Relaxed structures: Cs3RbAuI2Cl

In Cs3RbAuI2Cl, every Rb atom was replaced by Na or K. Each began in the structure of Cs3RbAuI2Cl, and the atoms and the lattice relaxed within its symmetry.

Cs3RbAuI2Cl (Pm), relaxed in r2SCAN+D4 (our DFT code):
{"group": "Pm", "cell": {"a": 8.979, "b": 5.166, "c": 8.99, "beta": 109.31}, "sites": [["Au", "1a", 0.9962, 0, 0.0046], ["Cl", "1b", 0.9902, 0.5, 0.4897], ["Cs", "1a", 0.2255, 0, 0.7364], ["Cs", "1b", 0.2263, 0.5, 0.2478], ["Cs", "1b", 0.7746, 0.5, 0.7526], ["I", "1a", 0.5053, 0, 0.4961], ["I", "1b", 0.5098, 0.5, 0.0088], ["Rb", "1a", 0.772, 0, 0.264]]}

Cs3RbAuI2Cl (Pm), relaxed in PBEsol (CP2K):
{"group": "Pm", "cell": {"a": 8.956, "b": 5.144, "c": 8.963, "beta": 109.29}, "sites": [["Au", "1a", 0.0028, 0, 0.9961], ["Cl", "1b", 0.4916, 0.5, 0.992], ["Cs", "1a", 0.7378, 0, 0.2274], ["Cs", "1b", 0.2469, 0.5, 0.226], ["Cs", "1b", 0.7516, 0.5, 0.7727], ["I", "1a", 0.4953, 0, 0.5039], ["I", "1b", 0.0096, 0.5, 0.5102], ["Rb", "1a", 0.2643, 0, 0.7718]]}

Cs3NaAuI2Cl (Pm), relaxed in PBEsol (CP2K):
{"group": "Pm", "cell": {"a": 8.665, "b": 5.229, "c": 8.801, "beta": 106.58}, "sites": [["Au", "1a", 0.9592, 0, 0.0161], ["Cl", "1b", 0.0545, 0.5, 0.5497], ["Cs", "1a", 0.2496, 0, 0.7541], ["Cs", "1b", 0.2064, 0.5, 0.2461], ["Cs", "1b", 0.7728, 0.5, 0.735], ["I", "1a", 0.5181, 0, 0.4636], ["I", "1b", 0.5342, 0.5, 0.0314], ["Na", "1a", 0.7051, 0, 0.2038]]}

Cs3KAuI2Cl (Pm), relaxed in r2SCAN+D4 (our DFT code):
{"group": "Pm", "cell": {"a": 8.891, "b": 5.114, "c": 8.922, "beta": 109.19}, "sites": [["Au", "1a", 0.9917, 0, 0.0086], ["Cl", "1b", 0.9836, 0.5, 0.4829], ["Cs", "1a", 0.2268, 0, 0.7366], ["Cs", "1b", 0.225, 0.5, 0.2472], ["Cs", "1b", 0.776, 0.5, 0.7527], ["I", "1a", 0.5096, 0, 0.4919], ["I", "1b", 0.5179, 0.5, 0.0162], ["K", "1a", 0.7694, 0, 0.2639]]}

Cs3KAuI2Cl (Pm), relaxed in PBEsol (CP2K):
{"group": "Pm", "cell": {"a": 8.872, "b": 5.1, "c": 8.884, "beta": 109.23}, "sites": [["Au", "1a", 0.9912, 0, 0.0057], ["Cl", "1b", 0.9869, 0.5, 0.4864], ["Cs", "1a", 0.2293, 0, 0.7388], ["Cs", "1b", 0.2237, 0.5, 0.2457], ["Cs", "1b", 0.7733, 0.5, 0.751], ["I", "1a", 0.5073, 0, 0.4902], ["I", "1b", 0.5188, 0.5, 0.0176], ["K", "1a", 0.7695, 0, 0.2645]]}

Cs3KAuI2Cl (Pm), held on the lattice of Cs3RbAuI2Cl, relaxed in r2SCAN (our DFT code):
{"group": "Pm", "cell": {"a": 9.031, "b": 5.196, "c": 9.038, "beta": 109.31}, "sites": [["Au", "1a", 0.9921, 0, 0.0079], ["Cl", "1b", 0.9858, 0.5, 0.4852], ["Cs", "1a", 0.2284, 0, 0.737], ["Cs", "1b", 0.2253, 0.5, 0.2479], ["Cs", "1b", 0.7744, 0.5, 0.7516], ["I", "1a", 0.5092, 0, 0.4915], ["I", "1b", 0.5173, 0.5, 0.0159], ["K", "1a", 0.7674, 0, 0.263]]}

Cs3KAuI2Cl (Pm), held on the lattice of Cs3RbAuI2Cl, relaxed in PBEsol (CP2K):
{"group": "Pm", "cell": {"a": 8.956, "b": 5.144, "c": 8.963, "beta": 109.29}, "sites": [["Au", "1a", 0.0056, 0, 0.9918], ["Cl", "1b", 0.4877, 0.5, 0.9881], ["Cs", "1a", 0.7385, 0, 0.2299], ["Cs", "1b", 0.2464, 0.5, 0.2242], ["Cs", "1b", 0.7506, 0.5, 0.7726], ["I", "1a", 0.4904, 0, 0.5073], ["I", "1b", 0.0172, 0.5, 0.5182], ["K", "1a", 0.2636, 0, 0.7678]]}
